Relaxed structures: IrCo7

Biaxial strain was applied to IrCo7 in the (0001) plane. Positive strain is tensile. The atoms and the rest of the lattice relaxed, so that the only stress is the imposed one.

IrCo7 (P-6m2), -1.5% biaxial strain in the (0001) plane, spin-polarized, relaxed in PBEsol (Quantum ESPRESSO):
{"group": "P-6m2", "cell": {"a": 2.492, "c": 16.113}, "sites": [["Co", "1e", "2/3", "1/3", 0], ["Co", "2h", "1/3", "2/3", 0.122], ["Co", "2h", "1/3", "2/3", 0.3656], ["Co", "2i", "2/3", "1/3", 0.2447], ["Ir", "1f", "2/3", "1/3", 0.5]]}

IrCo7 (P-6m2), +1.5% biaxial strain in the (0001) plane, spin-polarized, relaxed in PBEsol (Quantum ESPRESSO):
{"group": "P-6m2", "cell": {"a": 2.568, "c": 15.834}, "sites": [["Co", "1e", "2/3", "1/3", 0], ["Co", "2h", "1/3", "2/3", 0.1221], ["Co", "2h", "1/3", "2/3", 0.366], ["Co", "2i", "2/3", "1/3", 0.2448], ["Ir", "1f", "2/3", "1/3", 0.5]]}

IrCo7 (P-6m2), +3% biaxial strain in the (0001) plane, spin-polarized, relaxed in PBEsol (Quantum ESPRESSO) (doubtful):
{"group": "P-6m2", "cell": {"a": 2.606, "c": 15.686}, "sites": [["Co", "1e", "2/3", "1/3", 0], ["Co", "2h", "1/3", "2/3", 0.122], ["Co", "2h", "1/3", "2/3", 0.3661], ["Co", "2i", "2/3", "1/3", 0.2447], ["Ir", "1f", "2/3", "1/3", 0.5]]}

IrCo7 (P-6m2), +3% biaxial strain in the (0001) plane, other dimensions held, spin-polarized, relaxed in PBEsol (Quantum ESPRESSO):
{"group": "P-6m2", "cell": {"a": 2.606, "c": 15.975}, "sites": [["Co", "1e", "2/3", "1/3", 0], ["Co", "2h", "1/3", "2/3", 0.1222], ["Co", "2h", "1/3", "2/3", 0.3665], ["Co", "2i", "2/3", "1/3", 0.2451], ["Ir", "1f", "2/3", "1/3", 0.5]]}
